Monoclinic MoSeTe from first principles

The starting structure is that of MoTe2 (P2_1/m), with half of the Te replaced by Se in one ordered arrangement.

How was it computed?
The geometry is from PBE+D3(BJ) (VASP, 450 eV cutoff) under symmetry constraints. Single-point runs followed with rSCAN (GPAW).

Computing times, on virtual CPUs of a shared server
Method | k-points | One run
PBE+D3(BJ) (VASP) | 5×9×3 | not given
rSCAN (GPAW) | 5×9×3 | 5.9 min on 8 CPUs
One run is the wall time to compute the 12-atom cell from scratch, at fixed geometry with those k-points, plus any analysis of its bands, orbitals and charges, which differs between methods.

The density of states is a broadened average over interpolated bands, and can be 20% or more from the value at the Fermi level itself.

Where are the atoms?
The crystal is monoclinic (Pm). Its primitive cell in extended XYZ format, in Å:
12
Lattice="6.0887 0 -0.0116 0 3.3632 0 -0.5541 0 12.8362" pbc="T T T"
Se 1.874 1.682 11.465
Se 3.372 0 1.256
Se 4.943 0 10.967
Se 0.308 0 5.125
Mo 4.234 1.682 12.707
Mo 1.048 0 0.054
Mo 4.046 0 6.264
Mo 1.764 1.682 6.446
Te 0.315 1.682 2.053
Te 2.43 0 8.439
Te 3.367 1.682 4.259
Te 5.507 1.682 7.912

What does the calculation predict?
Formation energy (eV/atom): PBE+D3(BJ) gives −0.382
Volume per atom (Å³): PBE+D3(BJ) gives 21.90
Density of states within 0.4 eV of E_F (states/eV per atom): PBE+D3(BJ) gives 0.34, rSCAN gives 0.30

It has no band gap in PBE+D3(BJ).